Relaxed structures: MgHg2Zn2Te5

In MgHg2Zn2Te5, one Hg atom in 8 (site 1 of 2) was replaced by Ga or Sb. All runs used one cell of 40 atoms, in which the atoms and the lattice relaxed.

Ga substituting for Hg (site 1 of 2) in MgHg2Zn2Te5 (R3m), 1 in 8, relaxed in r2SCAN:
{"group": "R3m", "cell": {"a": 8.998, "c": 55.208}, "sites": [["Ga", "3a", 0, 0, 0.9997], ["Hg", "3a", 0, 0, 0.2038], ["Hg", "9b", 0.167, 0.334, 0.5345], ["Hg", "9b", 0.1687, 0.3374, 0.3346], ["Mg", "3a", 0, 0, 0.7974], ["Mg", "9b", 0.0011, 0.5006, 0.7987], ["Te", "3a", 0, 0, 0.0494], ["Te", "3a", 0, 0, 0.2549], ["Te", "3a", 0, 0, 0.4481], ["Te", "3a", 0, 0, 0.6475], ["Te", "3a", 0, 0, 0.848], ["Te", "9b", 0.001, 0.5005, 0.0522], ["Te", "9b", 0.0033, 0.5016, 0.8492], ["Te", "9b", 0.0097, 0.5049, 0.6491], ["Te", "9b", 0.1671, 0.3341, 0.586], ["Te", "9b", 0.1678, 0.3357, 0.7803], ["Zn", "3a", 0, 0, 0.4], ["Zn", "3a", 0, 0, 0.5994], ["Zn", "9b", 0.0045, 0.5023, 0.6005], ["Zn", "9b", 0.1667, 0.3335, 0.7322]]}

Ga substituting for Hg (site 1 of 2) in MgHg2Zn2Te5 (R3m), 1 in 8, relaxed in PBEsol:
{"group": "R3m", "cell": {"a": 8.934, "c": 54.693}, "sites": [["Ga", "3a", 0, 0, 0.9995], ["Hg", "3a", 0, 0, 0.2042], ["Hg", "9b", 0.1672, 0.3344, 0.5347], ["Hg", "9b", 0.1691, 0.3382, 0.3345], ["Mg", "3a", 0, 0, 0.7973], ["Mg", "9b", 0.0013, 0.5007, 0.7989], ["Te", "3a", 0, 0, 0.0492], ["Te", "3a", 0, 0, 0.2554], ["Te", "3a", 0, 0, 0.448], ["Te", "3a", 0, 0, 0.6473], ["Te", "3a", 0, 0, 0.8483], ["Te", "9b", 0.0012, 0.5006, 0.0521], ["Te", "9b", 0.0037, 0.5019, 0.8497], ["Te", "9b", 0.0088, 0.5044, 0.6491], ["Te", "9b", 0.1671, 0.3342, 0.5861], ["Te", "9b", 0.1681, 0.3362, 0.78], ["Zn", "3a", 0, 0, 0.3998], ["Zn", "3a", 0, 0, 0.5991], ["Zn", "9b", 0.0048, 0.5024, 0.6003], ["Zn", "9b", 0.1667, 0.3334, 0.7318]]}

Sb substituting for Hg (site 1 of 2) in MgHg2Zn2Te5 (R3m), 1 in 8, relaxed in r2SCAN:
{"group": "R3m", "cell": {"a": 8.991, "c": 56.209}, "sites": [["Hg", "3a", 0, 0, 0.1985], ["Hg", "9b", 0.0014, 0.5007, 0.2024], ["Hg", "9b", 0.1706, 0.3412, 0.3367], ["Mg", "3a", 0, 0, 0.8006], ["Mg", "9b", 0.1675, 0.335, 0.1319], ["Sb", "3a", 0, 0, 0.9932], ["Te", "3a", 0, 0, 0.0549], ["Te", "3a", 0, 0, 0.2492], ["Te", "3a", 0, 0, 0.4471], ["Te", "3a", 0, 0, 0.648], ["Te", "3a", 0, 0, 0.8502], ["Te", "9b", 0.0009, 0.5004, 0.2527], ["Te", "9b", 0.0037, 0.5018, 0.449], ["Te", "9b", 0.1677, 0.3353, 0.3865], ["Te", "9b", 0.1693, 0.3386, 0.1817], ["Te", "9b", 0.1785, 0.357, 0.9789], ["Zn", "3a", 0, 0, 0.3997], ["Zn", "3a", 0, 0, 0.6002], ["Zn", "9b", 0.1699, 0.3398, 0.9313], ["Zn", "9b", 0.1701, 0.3403, 0.735]]}

Sb substituting for Hg (site 1 of 2) in MgHg2Zn2Te5 (R3m), 1 in 8, relaxed in PBEsol:
{"group": "R3m", "cell": {"a": 8.945, "c": 55.536}, "sites": [["Hg", "3a", 0, 0, 0.7998], ["Hg", "9b", 0.0088, 0.5044, 0.9975], ["Hg", "9b", 0.1674, 0.3348, 0.1314], ["Mg", "3a", 0, 0, 0.1997], ["Mg", "9b", 0.001, 0.5005, 0.2013], ["Sb", "3a", 0, 0, 0.0019], ["Te", "3a", 0, 0, 0.1498], ["Te", "3a", 0, 0, 0.3526], ["Te", "3a", 0, 0, 0.553], ["Te", "3a", 0, 0, 0.749], ["Te", "3a", 0, 0, 0.9446], ["Te", "9b", 0.001, 0.5005, 0.9473], ["Te", "9b", 0.0022, 0.5011, 0.1511], ["Te", "9b", 0.0161, 0.5081, 0.3539], ["Te", "9b", 0.1672, 0.3345, 0.0807], ["Te", "9b", 0.1682, 0.3364, 0.885], ["Zn", "3a", 0, 0, 0.4006], ["Zn", "3a", 0, 0, 0.6005], ["Zn", "9b", 0.0018, 0.5009, 0.4022], ["Zn", "9b", 0.1669, 0.3337, 0.9324]]}
